Relaxed structures: Ga2BAs2Sb

In Ga2BAs2Sb, one B atom in 5 was replaced by C or Zn. All runs used one cell of 30 atoms, in which the atoms and the lattice relaxed.

Ga2BAs2Sb (Cm), relaxed in r2SCAN (our DFT code):
{"group": "Cm", "cell": {"a": 6.814, "b": 11.629, "c": 3.894, "beta": 124.85}, "sites": [["As", "4b", 0.2265, 0.1518, 0.2264], ["B", "2a", 0.0268, 0, 0.0269], ["Ga", "4b", 0.4871, 0.1712, 0.9871], ["Sb", "2a", 0.2959, 0.5, 0.296]]}

Ga2BAs2Sb (Cm), relaxed in PBEsol (our DFT code):
{"group": "Cm", "cell": {"a": 6.793, "b": 11.588, "c": 3.879, "beta": 124.82}, "sites": [["As", "4b", 0.2258, 0.1513, 0.2258], ["B", "2a", 0.0262, 0, 0.0263], ["Ga", "4b", 0.4874, 0.1712, 0.9873], ["Sb", "2a", 0.2973, 0.5, 0.2974]]}

Ga2BAs2Sb (started in Cm), relaxed in GAM (VASP):
{"group": "Imm2", "cell": {"a": 3.963, "b": 11.851, "c": 5.715}, "sites": [["As", "4d", 0, 0.3503, 0.7769], ["B", "2b", 0, 0.5, 0.9731], ["Ga", "4d", 0, 0.1698, 0.0127], ["Sb", "2a", 0, 0, 0.6974]]}

C substituting for B in Ga2BAs2Sb (Cm), 1 in 5, relaxed in r2SCAN (our DFT code):
30
Lattice="-5.8853 5.799 -2.7832 5.8853 5.799 2.7832 7.8469 0 -5.5661" pbc="T T T"
C 1.964 5.799 -8.218
Ga 3.921 3.834 -5.649
Ga 3.921 7.764 -5.649
As 7.847 1.725 -4.328
As 3.904 1.765 -4.304
As 3.904 9.833 -4.304
As 7.847 9.873 -4.328
Sb -3.906 5.799 -3.892
Sb 0.01 5.799 -3.908
Sb 3.922 5.799 -3.906
Sb 7.84 5.799 -3.912
Ga 5.88 1.961 -2.873
Ga 5.88 9.637 -2.873
Ga 1.948 1.99 -2.848
Ga 1.948 9.608 -2.848
B -1.943 5.799 -2.629
B 1.972 5.799 -2.629
B 5.882 5.799 -2.638
B 9.784 5.799 -2.626
As -1.956 4.038 -1.518
As 1.97 4.044 -1.508
As 5.889 4.032 -1.531
As -1.956 7.56 -1.518
As 1.97 7.554 -1.508
As 5.889 7.565 -1.531
Ga 0.004 3.808 -0.083
Ga 3.939 3.816 -0.07
Ga 0.004 7.79 -0.083
Ga 3.939 7.782 -0.07
Sb 3.911 5.799 1.682

C substituting for B in Ga2BAs2Sb (Cm), 1 in 5, relaxed in PBEsol (our DFT code):
30
Lattice="-5.8675 5.7775 -2.7736 5.8675 5.7775 2.7736 7.8233 0 -5.5472" pbc="T T T"
C 1.959 5.777 -8.194
Ga 3.908 3.822 -5.629
Ga 3.908 7.733 -5.629
As 7.823 1.71 -4.319
As 3.889 1.753 -4.293
As 3.889 9.802 -4.293
As 7.823 9.845 -4.319
Sb -3.9 5.777 -3.868
Sb 0.009 5.777 -3.883
Sb 3.911 5.777 -3.882
Sb 7.818 5.777 -3.89
Ga 5.861 1.95 -2.865
Ga 5.861 9.605 -2.865
Ga 1.939 1.983 -2.836
Ga 1.939 9.571 -2.836
B -1.939 5.777 -2.623
B 1.966 5.777 -2.623
B 5.866 5.777 -2.633
B 9.755 5.777 -2.62
As -1.951 4.029 -1.515
As 1.966 4.036 -1.503
As 5.872 4.021 -1.533
As -1.951 7.526 -1.515
As 1.966 7.519 -1.503
As 5.872 7.534 -1.533
Ga 0.005 3.795 -0.083
Ga 3.931 3.802 -0.069
Ga 0.005 7.76 -0.083
Ga 3.931 7.753 -0.069
Sb 3.905 5.777 1.687

C substituting for B in Ga2BAs2Sb (Cm), 1 in 5, relaxed in GAM (VASP):
30
Lattice="-5.9984 5.9127 -2.853 5.9984 5.9127 2.853 7.9963 0 -5.7027" pbc="T T T"
C 2.002 5.913 -8.398
Ga 4.001 3.929 -5.783
Ga 4.001 7.896 -5.783
As 7.999 1.72 -4.447
As 3.981 1.772 -4.434
As 3.981 10.053 -4.434
As 7.999 10.105 -4.447
Sb -3.96 5.913 -3.959
Sb 0.014 5.913 -3.966
Sb 3.999 5.913 -3.959
Sb 7.981 5.913 -3.969
Ga 1.989 2.015 -2.925
Ga 5.99 1.984 -2.938
Ga 1.989 9.81 -2.925
Ga 5.99 9.842 -2.938
B -1.969 5.913 -2.695
B 2.009 5.913 -2.695
B 5.99 5.913 -2.699
B 9.959 5.913 -2.695
As -1.993 4.143 -1.577
As 2.004 4.147 -1.569
As 6 4.14 -1.584
As -1.993 7.682 -1.577
As 2.004 7.679 -1.569
As 6 7.686 -1.584
Ga 0.003 3.895 -0.086
Ga 4.008 3.902 -0.074
Ga 0.003 7.93 -0.086
Ga 4.008 7.924 -0.074
Sb 3.963 5.913 1.749

Zn substituting for B in Ga2BAs2Sb (Cm), 1 in 5, relaxed in r2SCAN (our DFT code):
30
Lattice="-5.906 5.88 -2.818 5.906 5.88 2.818 7.8669 0 -5.6196" pbc="T T T"
Zn 1.952 5.88 -8.336
Ga 3.968 3.832 -5.681
Ga 3.968 7.928 -5.681
As 3.981 1.779 -4.345
As 3.981 9.981 -4.345
As 7.882 1.988 -4.228
As 7.882 9.772 -4.228
Sb -3.728 5.88 -4.074
Sb 0.067 5.88 -3.971
Sb 3.931 5.88 -3.978
Sb 7.807 5.88 -3.922
Ga 1.991 2.012 -2.93
Ga 1.991 9.748 -2.93
Ga 5.91 2.059 -2.826
Ga 5.91 9.701 -2.826
B -1.88 5.88 -2.69
B 1.993 5.88 -2.667
B 5.849 5.88 -2.64
B 9.759 5.88 -2.641
As -1.953 4.105 -1.561
As 1.943 4.081 -1.578
As -1.953 7.655 -1.561
As 1.943 7.679 -1.578
As 5.861 4.13 -1.487
As 5.861 7.629 -1.487
Ga -0.004 3.923 -0.066
Ga 3.866 3.86 -0.077
Ga -0.004 7.837 -0.066
Ga 3.866 7.899 -0.077
Sb 3.717 5.88 1.572

Zn substituting for B in Ga2BAs2Sb (Cm), 1 in 5, relaxed in PBEsol (our DFT code):
30
Lattice="-5.8848 5.8589 -2.8099 5.8848 5.8589 2.8099 7.8381 0 -5.6022" pbc="T T T"
Zn 1.944 5.859 -8.325
Ga 3.957 3.819 -5.663
Ga 3.957 7.899 -5.663
As 3.97 1.767 -4.333
As 3.97 9.951 -4.333
As 7.854 1.974 -4.219
As 7.854 9.744 -4.219
Sb -3.706 5.859 -4.059
Sb 0.073 5.859 -3.952
Sb 3.916 5.859 -3.959
Sb 7.774 5.859 -3.896
Ga 1.983 2.006 -2.924
Ga 1.983 9.711 -2.924
Ga 5.888 2.053 -2.811
Ga 5.888 9.665 -2.811
B -1.867 5.859 -2.687
B 1.989 5.859 -2.661
B 5.823 5.859 -2.635
B 9.715 5.859 -2.63
As -1.943 4.099 -1.561
As 1.935 4.072 -1.578
As -1.943 7.619 -1.561
As 1.935 7.646 -1.578
As 5.836 4.124 -1.483
As 5.836 7.594 -1.483
Ga 3.848 3.844 -0.074
Ga -0.002 3.914 -0.063
Ga -0.002 7.803 -0.063
Ga 3.848 7.874 -0.074
Sb 3.691 5.859 1.575

Zn substituting for B in Ga2BAs2Sb (Cm), 1 in 5, relaxed in GAM (VASP):
30
Lattice="-6.0344 6.0067 -2.8845 6.0344 6.0067 2.8845 8.0381 0 -5.7524" pbc="T T T"
Zn 1.994 6.007 -8.536
Ga 4.054 3.924 -5.813
Ga 4.054 8.089 -5.813
As 4.066 1.788 -4.47
As 4.066 10.226 -4.47
As 8.055 2.037 -4.334
As 8.055 9.976 -4.334
Sb -3.764 6.007 -4.14
Sb 0.077 6.007 -4.026
Sb 4.018 6.007 -4.029
Sb 7.966 6.007 -3.971
Ga 2.041 2.038 -2.998
Ga 2.041 9.975 -2.998
Ga 6.041 2.092 -2.891
Ga 6.041 9.922 -2.891
B -1.902 6.007 -2.757
B 2.038 6.007 -2.734
B 5.974 6.007 -2.698
B 9.954 6.007 -2.709
As -1.992 4.221 -1.621
As 1.984 4.199 -1.637
As -1.992 7.792 -1.621
As 1.984 7.814 -1.637
As 5.988 4.248 -1.539
As 5.988 7.765 -1.539
Ga -0.007 4.034 -0.066
Ga 3.943 3.964 -0.083
Ga -0.007 7.98 -0.066
Ga 3.943 8.049 -0.083
Sb 3.755 6.007 1.639
